Relaxed structures: Cd5S2SeTe2

Biaxial strain was applied to Cd5S2SeTe2 in the (0001) plane. Positive strain is tensile. Indices refer to the conventional cell of the ordered crystal (R3m). The atoms and the rest of the lattice relaxed, so that the only stress is the imposed one.

Cd5S2SeTe2 (R3m), -2% biaxial strain in the (0001) plane, relaxed in PBEsol (VASP):
{"group": "Cm", "cell": {"a": 7.373, "b": 4.256, "c": 18.271, "beta": 97.73}, "sites": [["Cd", "2a", 0.1013, 0.5, 0.8038], ["Cd", "2a", 0.2076, 0, 0.6224], ["Cd", "2a", 0.3001, 0.5, 0.4001], ["Cd", "2a", 0.3932, 0, 0.1799], ["Cd", "2a", 0.4948, 0.5, 0.9845], ["S", "2a", 0.0547, 0.5, 0.6639], ["S", "2a", 0.4484, 0.5, 0.8452], ["Se", "2a", 0.3452, 0, 0.0358], ["Te", "2a", 0.1558, 0, 0.4673], ["Te", "2a", 0.2489, 0.5, 0.2471]]}

Cd5S2SeTe2 (R3m), -1% biaxial strain in the (0001) plane, relaxed in PBEsol (VASP):
{"group": "Cm", "cell": {"a": 7.448, "b": 4.3, "c": 18.115, "beta": 97.88}, "sites": [["Cd", "2a", 0.005, 0, 0.0148], ["Cd", "2a", 0.1064, 0.5, 0.8194], ["Cd", "2a", 0.1997, 0, 0.5991], ["Cd", "2a", 0.2923, 0.5, 0.3768], ["Cd", "2a", 0.3984, 0, 0.1955], ["S", "2a", 0.0518, 0, 0.1556], ["S", "2a", 0.4456, 0, 0.3367], ["Se", "2a", 0.1551, 0.5, 0.9651], ["Te", "2a", 0.2512, 0, 0.7537], ["Te", "2a", 0.3445, 0.5, 0.5334]]}

Cd5S2SeTe2 (R3m), +1% biaxial strain in the (0001) plane, relaxed in PBEsol (VASP):
{"group": "R3m", "cell": {"a": 4.387, "c": 52.889}, "sites": [["Cd", "3a", 0, 0, 0.0044], ["Cd", "3a", 0, 0, 0.1991], ["Cd", "3a", 0, 0, 0.3981], ["Cd", "3a", 0, 0, 0.6059], ["Cd", "3a", 0, 0, 0.7919], ["S", "3a", 0, 0, 0.0523], ["S", "3a", 0, 0, 0.446], ["Se", "3a", 0, 0, 0.6556], ["Te", "3a", 0, 0, 0.2518], ["Te", "3a", 0, 0, 0.8451]]}

Cd5S2SeTe2 (R3m), +2% biaxial strain in the (0001) plane, relaxed in PBEsol (VASP):
{"group": "Cm", "cell": {"a": 7.674, "b": 4.43, "c": 17.667, "beta": 98.33}, "sites": [["Cd", "2a", 0.1021, 0.5, 0.8064], ["Cd", "2a", 0.2084, 0, 0.6252], ["Cd", "2a", 0.3013, 0.5, 0.4035], ["Cd", "2a", 0.3943, 0, 0.1831], ["Cd", "2a", 0.4958, 0.5, 0.9875], ["S", "2a", 0.0538, 0.5, 0.6613], ["S", "2a", 0.4475, 0.5, 0.8425], ["Se", "2a", 0.3442, 0, 0.0326], ["Te", "2a", 0.1548, 0, 0.4641], ["Te", "2a", 0.2479, 0.5, 0.2438]]}

Cd5S2SeTe2 (R3m), +2% biaxial strain in the (0001) plane, other dimensions held, relaxed in PBEsol (VASP):
{"group": "Cm", "cell": {"a": 7.674, "b": 4.43, "c": 17.965, "beta": 98.19}, "sites": [["Cd", "2a", 0.0043, 0, 0.013], ["Cd", "2a", 0.1058, 0.5, 0.8173], ["Cd", "2a", 0.199, 0, 0.5973], ["Cd", "2a", 0.2921, 0.5, 0.3761], ["Cd", "2a", 0.3982, 0, 0.1944], ["S", "2a", 0.0522, 0, 0.1563], ["S", "2a", 0.446, 0, 0.3379], ["Se", "2a", 0.1554, 0.5, 0.9662], ["Te", "2a", 0.2519, 0, 0.7556], ["Te", "2a", 0.3451, 0.5, 0.5357]]}
